Relaxed structures: TiTaZnC

The outermost plane of Ti on both faces of a (11-20) film of TiTaZnC was replaced by Al, Zr or Hf. The film has 24 atoms in its cell. They relaxed, at the in-plane lattice that an earlier step gave it.

A (11-20) film of TiTaZnC, about 9 Å thick (on the ordered crystal's own axes), relaxed in PBEsol:
24
Lattice="7.0034 0 0 -1.3372 5.129 0 0 0 20.6505" pbc="T T F"
Ti -0.607 2.72 6.49
C -0.001 4.63 6.516
Ta 1.987 1.428 6.61
Zn 3.91 3.232 7.427
Ti 6.97 0.05 8.035
C 0.576 2.048 8.005
Ta 1.356 4.047 8.029
Zn 4.465 0.947 8.142
Ta 1.996 1.532 9.519
Ti 6.291 2.654 9.508
C -0.055 4.631 9.567
Zn 3.717 3.795 9.848
Zn 4.385 1.231 10.802
Ti 6.959 0.09 11.142
C 0.614 2.066 11.083
Ta 1.327 4.097 11.132
Zn 3.796 3.512 12.509
Ta 2.025 1.483 12.622
Ti 6.301 2.614 12.616
C -0.093 4.612 12.646
Zn 4.579 0.668 13.223
Ta 1.319 3.993 14.041
C 0.667 2.066 14.134
Ti 0.061 0.155 14.16

A (11-20) film of TiTaZnC, about 9 Å thick (on the ordered crystal's own axes), with Al for the outermost Ti, relaxed in PBEsol:
24
Lattice="7.0034 0 0 -1.3372 5.129 0 0 0 20.6703" pbc="T T F"
Al -0.67 2.749 6.514
C 0.073 4.678 6.487
Ta 1.882 1.468 6.559
Zn 3.898 3.162 7.392
Ti -0.01 0.038 8.009
C 0.572 2.047 8.023
Ta 1.34 4.057 8.017
Zn 4.48 0.888 8.322
Ti 6.31 2.654 9.531
Ta 2.035 1.522 9.556
C -0.046 4.63 9.572
Zn 3.738 3.822 9.783
Zn 4.406 1.257 10.887
Ti 6.979 0.089 11.139
C 0.623 2.065 11.099
Ta 1.367 4.087 11.114
Zn 3.811 3.453 12.348
C -0.097 4.612 12.647
Ta 2.008 1.492 12.653
Ti -0.679 2.603 12.661
Zn 4.567 0.598 13.279
Ta 1.213 4.033 14.111
Al -0.002 0.184 14.156
C 0.742 2.114 14.183

A (11-20) film of TiTaZnC, about 9 Å thick (on the ordered crystal's own axes), with Zr for the outermost Ti, relaxed in PBEsol:
24
Lattice="7.0034 0 0 -1.3372 5.129 0 0 0 20.6703" pbc="T T F"
Zr -0.665 2.647 6.344
C 0.013 4.66 6.508
Ta 2.024 1.44 6.62
Zn 3.893 3.263 7.45
Ti 6.982 0.056 8.044
C 0.589 2.045 8.009
Ta 1.346 4.042 8.031
Zn 4.463 0.945 8.158
Ta 2.002 1.53 9.534
Ti 6.293 2.65 9.513
C -0.054 4.628 9.576
Zn 3.718 3.809 9.856
Zn 4.387 1.245 10.814
C 0.615 2.063 11.094
Ta 1.333 4.094 11.137
Ti 6.962 0.085 11.157
Zn 3.794 3.51 12.512
Ta 2.014 1.478 12.639
Ti 6.314 2.621 12.627
C -0.079 4.609 12.661
Zn 4.561 0.699 13.221
Ta 1.355 4.005 14.05
C 0.681 2.095 14.162
Zr 0.003 0.083 14.326

A (11-20) film of TiTaZnC, about 9 Å thick (on the ordered crystal's own axes), with Hf for the outermost Ti, relaxed in PBEsol:
24
Lattice="7.0034 0 0 -1.3372 5.129 0 0 0 20.6703" pbc="T T F"
Hf -0.67 2.654 6.387
C 0.018 4.649 6.504
Ta 2.002 1.435 6.602
Zn 3.885 3.254 7.446
Ti 6.981 0.055 8.043
C 0.591 2.05 8.011
Ta 1.351 4.05 8.036
Zn 4.464 0.945 8.152
Ta 2.006 1.534 9.53
Ti 6.299 2.652 9.516
C -0.049 4.631 9.577
Zn 3.725 3.806 9.856
Zn 4.394 1.242 10.814
C 0.62 2.067 11.093
Ta 1.338 4.098 11.14
Ti 6.968 0.087 11.154
Zn 3.796 3.509 12.518
Ta 2.019 1.485 12.634
Ti 6.312 2.619 12.627
C -0.077 4.614 12.66
Zn 4.554 0.69 13.225
Ta 1.333 4 14.069
C 0.687 2.084 14.166
Hf -0.002 0.09 14.283
